Relaxed structures: SnSiC2

The amount of Ga in SnSiC2 was varied, by putting it in place of one Si atom (site 4 of 4) in cells of 48 and 16 atoms. In each cell the atoms and the lattice relaxed.

SnSiC2 (P3m1), relaxed in PBE (GPAW):
{"group": "P3m1", "cell": {"a": 3.347, "c": 22.051}, "sites": [["C", "1a", 0, 0, 0.0074], ["C", "1a", 0, 0, 0.2562], ["C", "1a", 0, 0, 0.4823], ["C", "1a", 0, 0, 0.7577], ["C", "1b", "1/3", "2/3", 0.1439], ["C", "1b", "1/3", "2/3", 0.6211], ["C", "1c", "2/3", "1/3", 0.3694], ["C", "1c", "2/3", "1/3", 0.8681], ["Si", "1a", 0, 0, 0.3424], ["Si", "1a", 0, 0, 0.8423], ["Si", "1b", "1/3", "2/3", 0.2288], ["Si", "1c", "2/3", "1/3", 0.4559], ["Sn", "1a", 0, 0, 0.1054], ["Sn", "1a", 0, 0, 0.5828], ["Sn", "1b", "1/3", "2/3", 0.7193], ["Sn", "1c", "2/3", "1/3", 0.9689]]}

Ga substituting for Si (site 4 of 4) in SnSiC2 (P3m1), 8.33% Ga, spin-polarized, relaxed in PBE (GPAW):
{"group": "P31m", "cell": {"a": 5.809, "c": 22.137}, "sites": [["C", "1a", 0, 0, 0.1389], ["C", "1a", 0, 0, 0.6214], ["C", "2b", "1/3", "2/3", 0.1445], ["C", "2b", "1/3", "2/3", 0.6215], ["C", "3c", 0, 0.3334, 0.7574], ["C", "3c", 0, 0.3338, 0.483], ["C", "3c", 0, 0.3351, 0.0064], ["C", "3c", 0, 0.3574, 0.2577], ["C", "3c", 0, 0.667, 0.8674], ["C", "3c", 0, 0.6686, 0.3704], ["Ga", "1a", 0, 0, 0.2312], ["Si", "2b", "1/3", "2/3", 0.2311], ["Si", "3c", 0, 0.3332, 0.8418], ["Si", "3c", 0, 0.3372, 0.3424], ["Si", "3c", 0, 0.6678, 0.456], ["Sn", "1a", 0, 0, 0.719], ["Sn", "2b", "1/3", "2/3", 0.719], ["Sn", "3c", 0, 0.3335, 0.5824], ["Sn", "3c", 0, 0.335, 0.1048], ["Sn", "3c", 0, 0.6676, 0.968]]}

Ga substituting for Si (site 4 of 4) in SnSiC2 (P3m1), 25% Ga, relaxed in PBE (GPAW):
16
Lattice="-1.685 2.9184 0 -1.685 -2.9184 0 0 0 22.3725" pbc="T T T"
C 0 0 0.062
Sn 0 0 2.249
C -1.685 -0.973 3.079
Ga -1.685 -0.973 5.132
C 0 0 5.896
Si 0 0 7.753
C -1.685 0.973 8.375
Si -1.685 0.973 10.275
C 0 0 10.867
Sn 0 0 13.073
C -1.685 -0.973 13.921
Sn -1.685 -0.973 16.085
C 0 0 16.925
Si 0 0 18.795
C -1.685 0.973 19.358
Sn -1.685 0.973 21.587
